Crystal record: AsSb4P (Cm)

AsSb4P was modelled from AsP5 (Cm) by replacing 80% of the P by Sb in an ordered pattern.

We optimised the atoms and lattice with plane-wave r2SCAN+D3(BJ) in VASP, keeping the symmetry. We then ran the hybrid HSE06+D3(BJ) (VASP) on the result. For comparison we relaxed it with rev-vdW-DF2 (VASP).

Computing times, on virtual CPUs of a shared Intel Xeon server
Method | k-points | One run
r2SCAN+D3(BJ) (VASP) | 11×11×11 | 3.5 min on 8 CPUs
rev-vdW-DF2 (VASP) | 11×11×11 | 1.8 min on 4 CPUs
r2SCAN-L (VASP) | 11×11×11 | 3.9 min on 4 CPUs
r2SCAN+D4 (VASP) | 11×11×11 | 6.5 min on 4 CPUs
HSE06+D3(BJ) (VASP) | 10×10×10 | 90 min on 16 CPUs
One run is the wall time to compute the 6-atom cell from scratch, at fixed geometry with those k-points, plus any analysis of its bands, orbitals and charges, which differs between methods. HSE06+D3(BJ) (VASP) takes its exact exchange from every second k-point along each axis.

Spin-orbit coupling is left out of the properties listed below, though the crystal holds Sb. The formation energy's elemental references include orthorhombic P. The density of states is a broadened average over interpolated bands, and can be 20% or more from the value at the Fermi level itself.

data_AsSb4P
_symmetry_space_group_name_H-M 'Cm'
_symmetry_Int_Tables_number 8
_cell_length_a 11.61
_cell_length_b 3.982
_cell_length_c 8.433
_cell_angle_alpha 90
_cell_angle_beta 117.7
_cell_angle_gamma 90
loop_
_atom_site_label
_atom_site_fract_x
_atom_site_fract_y
_atom_site_fract_z
Sb1 0.9439 0 0.5015
Sb2 0.7547 0 0.8981
Sb3 0.5896 0 0.2231
P1 0.3929 0 0.2791
Sb4 0.2239 0 0.6396
As1 0.0068 0 0.9823

Property | Method and value
Band gap (eV) | r2SCAN+D3(BJ) gives 0.28, HSE06+D3(BJ) gives 0.45, rev-vdW-DF2 gives 0.00
Formation energy (eV/atom) | r2SCAN+D3(BJ) gives 0.075, rev-vdW-DF2 gives 0.078
Volume per atom (Å³) | r2SCAN+D3(BJ) gives 28.77, rev-vdW-DF2 gives 28.24
Density of states within 0.4 eV of E_F (states/eV per atom) | rev-vdW-DF2 gives 0.16

The r2SCAN+D3(BJ) gap is so narrow that the bands may be crossed or inverted.

In r2SCAN+D3(BJ) it is unstable against its elements.